Relaxed structures: HgCdSTe

A uniaxial stress strained HgCdSTe along [11-20]. Positive strain is tensile. Indices refer to the conventional cell of the ordered crystal (P3m1). The atoms and the rest of the lattice relaxed, so that the only stress is the imposed one.

HgCdSTe (P3m1), -0.75% uniaxial strain along [11-20], relaxed in PBEsol (VASP):
{"group": "Cm", "cell": {"a": 7.589, "b": 4.332, "c": 7.184, "beta": 90.06}, "sites": [["Cd", "2a", 0.1671, 0.5, 0.9738], ["Hg", "2a", 0.3334, 0, 0.5274], ["S", "2a", 0.3349, 0, 0.8813], ["Te", "2a", 0.1645, 0.5, 0.3674]]}

HgCdSTe (P3m1), +0.75% uniaxial strain along [11-20], relaxed in PBEsol (VASP):
{"group": "Cm", "cell": {"a": 7.529, "b": 4.397, "c": 7.162, "beta": 90.06}, "sites": [["Cd", "2a", 0.3339, 0, 0.9732], ["Hg", "2a", 0.1666, 0.5, 0.5266], ["S", "2a", 0.1684, 0.5, 0.882], ["Te", "2a", 0.3311, 0, 0.3682]]}

HgCdSTe (P3m1), +1.5% uniaxial strain along [11-20], relaxed in PBEsol (VASP):
{"group": "Cm", "cell": {"a": 7.502, "b": 4.43, "c": 7.149, "beta": 90.14}, "sites": [["Cd", "2a", 0.3346, 0, 0.9729], ["Hg", "2a", 0.1664, 0.5, 0.5261], ["S", "2a", 0.1702, 0.5, 0.8824], ["Te", "2a", 0.3288, 0, 0.3686]]}

HgCdSTe (P3m1), +1.5% uniaxial strain along [11-20], other dimensions held, relaxed in PBEsol (VASP):
{"group": "Cm", "cell": {"a": 7.559, "b": 4.43, "c": 7.173, "beta": 90.0}, "sites": [["Cd", "2a", 0.3339, 0, 0.9731], ["Hg", "2a", 0.1667, 0.5, 0.5258], ["S", "2a", 0.1687, 0.5, 0.882], ["Te", "2a", 0.3307, 0, 0.3691]]}
